Relaxed structures: BAs

In BAs, every B atom was replaced by Al or Ga. Each began in the structure of BAs, and the atoms and the lattice relaxed within its symmetry.

AlAs (P63/mmc), unstable to distortion according to a learned potential, relaxed in rev-vdW-DF2 (VASP):
{"group": "P6_3/mmc", "cell": {"a": 4.095, "c": 7.481}, "sites": [["Al", "2b", 0, 0, 0.25], ["As", "2d", "1/3", "2/3", 0.75]]}

GaAs (P63/mmc), unstable to distortion according to a learned potential, relaxed in rev-vdW-DF2 (VASP) (doubtful):
{"group": "P6_3/mmc", "cell": {"a": 4.097, "c": 7.46}, "sites": [["As", "2d", "1/3", "2/3", 0.75], ["Ga", "2b", 0, 0, 0.25]]}
